Relaxed structures: Nb2WMo5

In Nb2WMo5, every Mo atom was replaced by Co, Ta or Re. Each began in the structure of Nb2WMo5, and the atoms and the lattice relaxed within its symmetry.

Nb2WMo5 (Imm2), relaxed in PBEsol:
{"group": "Imm2", "cell": {"a": 3.163, "b": 4.47, "c": 17.944}, "sites": [["Mo", "2a", 0, 0, 0.2522], ["Mo", "2a", 0, 0, 0.4992], ["Mo", "2a", 0, 0, 0.7508], ["Mo", "2b", 0, 0.5, 0.1258], ["Mo", "2b", 0, 0.5, 0.8737], ["Nb", "2a", 0, 0, 0.998], ["Nb", "2b", 0, 0.5, 0.6278], ["W", "2b", 0, 0.5, 0.3725]]}

Nb2WCo5 (Imm2), relaxed in PBEsol:
{"group": "Imm2", "cell": {"a": 3.597, "b": 3.643, "c": 15.192}, "sites": [["Co", "2a", 0, 0, 0.2457], ["Co", "2a", 0, 0, 0.5037], ["Co", "2a", 0, 0, 0.748], ["Co", "2b", 0, 0.5, 0.3698], ["Co", "2b", 0, 0.5, 0.6308], ["Nb", "2a", 0, 0, 0.0022], ["Nb", "2b", 0, 0.5, 0.8629], ["W", "2b", 0, 0.5, 0.1368]]}

Nb2WTa5 (Imm2), relaxed in PBEsol:
{"group": "Imm2", "cell": {"a": 3.254, "b": 4.601, "c": 18.516}, "sites": [["Nb", "2a", 0, 0, 0.9972], ["Nb", "2b", 0, 0.5, 0.6238], ["Ta", "2a", 0, 0, 0.2484], ["Ta", "2a", 0, 0, 0.4995], ["Ta", "2a", 0, 0, 0.7548], ["Ta", "2b", 0, 0.5, 0.1268], ["Ta", "2b", 0, 0.5, 0.8738], ["W", "2b", 0, 0.5, 0.3757]]}

Nb2WRe5 (Imm2), relaxed in PBEsol:
{"group": "Imm2", "cell": {"a": 3.121, "b": 4.403, "c": 17.9}, "sites": [["Nb", "2a", 0, 0, 0.9984], ["Nb", "2b", 0, 0.5, 0.6269], ["Re", "2a", 0, 0, 0.247], ["Re", "2a", 0, 0, 0.4999], ["Re", "2a", 0, 0, 0.7552], ["Re", "2b", 0, 0.5, 0.1263], ["Re", "2b", 0, 0.5, 0.872], ["W", "2b", 0, 0.5, 0.3743]]}

Nb2WCo5 (Imm2), held on the lattice of Nb2WMo5, spin-polarized, relaxed in r2SCAN:
{"group": "Imm2", "cell": {"a": 3.185, "b": 4.5, "c": 18.076}, "sites": [["Co", "2a", 0, 0, 0.258], ["Co", "2a", 0, 0, 0.4979], ["Co", "2a", 0, 0, 0.7501], ["Co", "2b", 0, 0.5, 0.1224], ["Co", "2b", 0, 0.5, 0.8743], ["Nb", "2a", 0, 0, 0.9949], ["Nb", "2b", 0, 0.5, 0.6308], ["W", "2b", 0, 0.5, 0.3716]]}

Nb2WCo5 (Imm2), held on the lattice of Nb2WMo5, spin-polarized, relaxed in PBEsol:
{"group": "Imm2", "cell": {"a": 3.163, "b": 4.47, "c": 17.944}, "sites": [["Co", "2a", 0, 0, 0.2687], ["Co", "2a", 0, 0, 0.5016], ["Co", "2a", 0, 0, 0.7452], ["Co", "2b", 0, 0.5, 0.1083], ["Co", "2b", 0, 0.5, 0.8859], ["Nb", "2a", 0, 0, 0.9906], ["Nb", "2b", 0, 0.5, 0.6451], ["W", "2b", 0, 0.5, 0.3546]]}
